Crystal record: BiScSe2Te (R3m)

BiScSe2Te was modelled from SbGaSe2Te (R3m; itself made from Sb2Se2Te by substitution) by replacing Sb by Bi, then replacing Ga by Sc.

We optimised the atoms and lattice with plane-wave PBE+D3(BJ) in VASP, keeping the symmetry. We then ran LAK (VASP) on the result. For comparison we relaxed it with the machine-learned potential PET-MAD-S 1.6+D3(BJ).

Computing times, on virtual CPUs of a shared server
Method | k-points | One run
PBE+D3(BJ) (VASP) | 7×7×7 | 88 s on 1 CPU
LAK (VASP) | 7×7×7 | 4.4 min on 1 CPU
PET-MAD-S 1.6+D3(BJ) | n/a | under 1 s on 1 CPU
One run is the wall time to compute the 5-atom cell from scratch, at fixed geometry with those k-points, plus any analysis of its bands, orbitals and charges, which differs between methods.

Spin-orbit coupling is left out of the properties listed below, though the crystal holds Bi and Te.

Property | Method and value
Band gap (eV) | PBE+D3(BJ) gives 0.72, LAK gives 1.07
Formation energy (eV/atom) | PBE+D3(BJ) gives −0.872, PET-MAD-S 1.6+D3(BJ) gives −1.027
Volume per atom (Å³) | PBE+D3(BJ) gives 27.24, PET-MAD-S 1.6+D3(BJ) gives 27.91
Bulk modulus (GPa) | PET-MAD-S 1.6+D3(BJ) gives 38
Harmonic-mean hole mass (m_e) | PBE+D3(BJ) gives 0.42

In PBE+D3(BJ) the gap is nearly direct; the valence edge is mainly Se p and Te p; the conduction edge is mainly Sc d and Bi p.

At 0 K, PET-MAD-S 1.6+D3(BJ) finds no imaginary vibration in a supercell of 80 atoms.

The crystal is trigonal (R3m). Its primitive cell in extended XYZ format, in Å:
5
Lattice="2.0201 3.4989 0 -2.0201 3.4989 0 0 -2.3326 9.6343" pbc="T T T"
Sc 0 2.333 1.942
Se 0 0 0.371
Se 0 0 6.318
Bi 0 2.333 7.908
Te 0 4.665 3.571

Sc has 3 Se at 2.81 and 3 Te at 2.84 Å; Bi has 6 Se at 2.82 to 3.14 Å.